Relaxed structures: Sc2MoGa5

One point defect at a time was put into Sc2MoGa5: Sc vacancy; Mo-on-Ga antisite (10-fold site); Mo vacancy. The perfect cell has 32 atoms. Its lattice was held, and the atoms relaxed.

Sc2MoGa5 (I4mm), relaxed in PBEsol:
{"group": "I4mm", "cell": {"a": 6.138, "c": 6.906}, "sites": [["Ga", "2a", 0, 0, 0.5386], ["Ga", "8c", 0.2115, 0.2115, 0.2463], ["Mo", "2a", 0, 0, 0.9132], ["Sc", "4b", 0, 0.5, 0.0008]]}

A neutral Sc vacancy in Sc2MoGa5 (I4mm), 32-atom cell, relaxed in r2SCAN:
{"group": "Fmm2", "cell": {"a": 12.37, "b": 12.37, "c": 13.888}, "sites": [["Ga", "8c", 0, 0.2484, 0.0178], ["Ga", "8d", 0.2496, 0, 0.2709], ["Ga", "16e", 0.1014, 0.1351, 0.864], ["Ga", "16e", 0.1041, 0.1478, 0.3739], ["Ga", "16e", 0.1375, 0.1034, 0.6331], ["Ga", "16e", 0.1491, 0.1044, 0.1222], ["Mo", "8c", 0, 0.2428, 0.2041], ["Mo", "8d", 0.2495, 0, 0.4564], ["Sc", "4a", 0, 0, 0.0019], ["Sc", "4a", 0, 0, 0.2496], ["Sc", "4a", 0, 0, 0.5003], ["Sc", "8b", 0.25, 0.25, 0.2515], ["Sc", "8b", 0.25, 0.25, 0.4999]]}

A neutral Sc vacancy in Sc2MoGa5 (I4mm), 32-atom cell, relaxed in PBEsol:
{"group": "Fmm2", "cell": {"a": 12.275, "b": 12.275, "c": 13.812}, "sites": [["Ga", "8c", 0, 0.248, 0.018], ["Ga", "8d", 0.2479, 0, 0.2712], ["Ga", "16e", 0.1022, 0.1338, 0.8636], ["Ga", "16e", 0.1048, 0.1473, 0.3737], ["Ga", "16e", 0.1365, 0.104, 0.6328], ["Ga", "16e", 0.1484, 0.1052, 0.122], ["Mo", "8c", 0, 0.2429, 0.2057], ["Mo", "8d", 0.2491, 0, 0.4582], ["Sc", "4a", 0, 0, 0.0019], ["Sc", "4a", 0, 0, 0.2493], ["Sc", "4a", 0, 0, 0.4995], ["Sc", "8b", 0.25, 0.25, 0.2511], ["Sc", "8b", 0.25, 0.25, 0.4995]]}

A neutral Mo-on-Ga antisite (10-fold site) in Sc2MoGa5 (I4mm), 32-atom cell, relaxed in r2SCAN:
32
Lattice="6.1848 6.1848 0 -6.1848 6.1848 0 0 -6.1848 6.9442" pbc="T T T"
Sc -3.067 6.247 0.013
Sc -0.062 9.252 0.013
Ga -3.053 3.053 0.293
Ga 3.083 3.102 0.264
Ga 1.179 1.263 1.695
Ga -1.314 4.789 1.703
Ga -4.891 4.891 1.671
Ga 1.293 4.892 1.682
Ga 4.922 5.005 1.695
Ga -1.247 7.432 1.709
Ga 1.396 7.499 1.703
Mo -1.538 1.538 1.87
Mo 3.136 3.049 2.849
Mo -3.182 3.182 2.93
Sc 3.096 0.038 3.454
Sc 0.122 3.127 3.488
Sc 6.146 3.089 3.454
Sc 3.057 6.063 3.488
Ga -0.116 0.116 3.708
Ga 0.022 6.163 3.718
Ga -1.777 1.777 5.037
Ga -4.371 1.791 5.145
Ga -1.791 4.371 5.145
Ga -1.767 -1.807 5.209
Ga 1.766 -1.766 5.192
Ga 1.807 1.767 5.209
Ga 4.43 1.755 5.249
Ga 1.841 4.343 5.29
Mo 0.009 -0.009 6.343
Mo 0.049 6.136 6.3
Sc 0.057 -3.133 6.939
Sc 3.133 -0.057 6.939

A neutral Mo-on-Ga antisite (10-fold site) in Sc2MoGa5 (I4mm), 32-atom cell, relaxed in PBEsol:
32
Lattice="6.1377 6.1377 0 -6.1377 6.1377 0 0 -6.1377 6.906" pbc="T T T"
Sc -3.046 6.194 0.007
Sc -0.056 9.184 0.007
Ga -3.031 3.031 0.292
Ga 3.063 3.075 0.268
Ga 1.184 1.268 1.687
Ga -1.308 4.75 1.687
Ga -4.845 4.845 1.655
Ga 1.299 4.839 1.666
Ga 4.87 4.953 1.687
Ga -1.252 7.39 1.694
Ga 1.388 7.445 1.687
Mo -1.521 1.521 1.864
Mo 3.112 3.025 2.854
Mo -3.157 3.157 2.931
Sc 3.074 0.029 3.43
Sc 6.109 3.063 3.43
Sc 0.112 3.104 3.464
Sc 3.033 6.026 3.464
Ga -0.103 0.103 3.693
Ga 0.022 6.116 3.704
Ga -1.754 1.754 5.018
Ga -4.348 1.769 5.118
Ga -1.769 4.348 5.118
Ga -1.744 -1.78 5.173
Ga 1.74 -1.74 5.167
Ga 1.78 1.744 5.173
Ga 4.401 1.737 5.197
Ga 1.815 4.323 5.246
Mo 0.004 -0.004 6.331
Mo 0.043 6.095 6.291
Sc 0.047 -3.113 6.896
Sc 3.113 -0.047 6.896

A neutral Mo vacancy in Sc2MoGa5 (I4mm), 32-atom cell, relaxed in r2SCAN:
{"group": "I4mm", "cell": {"a": 8.747, "c": 13.888}, "sites": [["Ga", "2a", 0, 0, 0.2954], ["Ga", "2a", 0, 0, 0.7677], ["Ga", "4b", 0, 0.5, 0.0203], ["Ga", "8d", 0, 0.2103, 0.1174], ["Ga", "8d", 0, 0.2131, 0.6294], ["Ga", "8d", 0, 0.283, 0.8706], ["Ga", "8d", 0, 0.2987, 0.3701], ["Mo", "2a", 0, 0, 0.9506], ["Mo", "4b", 0, 0.5, 0.208], ["Sc", "8c", 0.2417, 0.2417, 0.2496], ["Sc", "8c", 0.244, 0.244, 0.5004]]}

A neutral Mo vacancy in Sc2MoGa5 (I4mm), 32-atom cell, relaxed in PBEsol:
{"group": "I4mm", "cell": {"a": 8.68, "c": 13.812}, "sites": [["Ga", "2a", 0, 0, 0.2913], ["Ga", "2a", 0, 0, 0.7682], ["Ga", "4b", 0, 0.5, 0.0204], ["Ga", "8d", 0, 0.212, 0.1183], ["Ga", "8d", 0, 0.2145, 0.6283], ["Ga", "8d", 0, 0.2823, 0.8707], ["Ga", "8d", 0, 0.2956, 0.3702], ["Mo", "2a", 0, 0, 0.9531], ["Mo", "4b", 0, 0.5, 0.2092], ["Sc", "8c", 0.2432, 0.2432, 0.2493], ["Sc", "8c", 0.245, 0.245, 0.5003]]}
